Monoclinic MgCrF5 from first principles

The starting structure is Materials Project mp-1395450.

Method
VASP relaxed the atoms and the lattice in PBE+U, with PBE PAW potentials (F, Mg, Cr_pv), a 520 eV cutoff, Gaussian smearing of 0.05 eV, U = 3.7 eV on Cr d and 5×5×4 k-points along the computed cell's own vectors. r2SCAN was run once at that geometry, with no U, from the same starting spins. Its potential for Cr has the 3p shell in the core. The spins are collinear and spin–orbit coupling is left out, so no moment has an orbital part. An atom's moment is the part within a sphere round it, so the atoms' moments needn't add up to the cell's. In a test, such moments on V to Ni lay typically 0.2 to 0.4 μB from measured ordered moments. In a test, a search of spin orders like the one below ended with antiparallel spins for three in four known antiferromagnets, and with parallel ones for seven in eight ferromagnets.

Computing times, on virtual CPUs of a shared server
Method | k-points | Work | Runs | Total CPU time
PBE+U (VASP) | 5×5×4 | 1 cell of 14 atoms, relaxed | 6 | 5.6 h
r2SCAN (VASP) | 5×5×4 | 1 cell of 14 atoms, fixed geometry | 1 | 30 min
A total includes any relaxation, mostly from another method's geometry, and further runs for band edges, spin states, other properties or references, whose cells and meshes can differ.

The PBE+U formation energy is against the pure elements, each relaxed by the same method but with no U on Cr. It includes the fitted corrections of Wang et al. (2021) that the Materials Project uses: −0.462 eV for each F and −1.999 eV for each Cr. In a test on known compounds, such values lay typically 0.05 eV per atom from measured enthalpies, and over 0.18 in one case of ten. It doesn't show whether the crystal is stable against other compounds.

Results
Net spin moment of the 14-atom cell: PBE+U gives 6.00 μB, r2SCAN gives 6.00 μB
Formation energy: PBE+U gives −3.353 eV/atom
Volume: PBE+U gives 12.60 Å³ per atom

In PBE+U the state given has parallel spins, and a gap at the computed k-points. Its spins started with sizes of 4 μB on Cr. The crystal was first relaxed from a start with parallel spins, and two other patterns of signs were then tried at that geometry. The first state is the one given. The nearest other had antiparallel spins that cancel, and lay within 1 meV per atom of Cr of it, above or below. So small a difference leaves the true order open. The relaxation kept the symmetry of the atoms and their starting spins. Any distortions of under 0.02 Å were then averaged out.

Structure
The crystal is monoclinic, C2/c (No. 15), with a = 8.511 Å, b = 6.219 Å, c = 7.419 Å, β = 116.0°. These and the sites are of the conventional cell, and the computed one has 14 atoms.

Element | Site | Position | Spin moment in PBE+U (μB) | Spin moment in r2SCAN (μB)
F | 4e | 0, 0.1138, 1/4 | −0.01 | 0.00
F | 8f | 0.2485, 0.0380, 0.6345 | 0.01 | 0.02
F | 8f | 0.4798, 0.1968, 0.0443 | 0.00 | 0.01
Mg | 4e | 0, 0.4760, 1/4 | 0.00 | 0.00
Cr | 4a | 0, 0, 0 | 2.90 | 2.86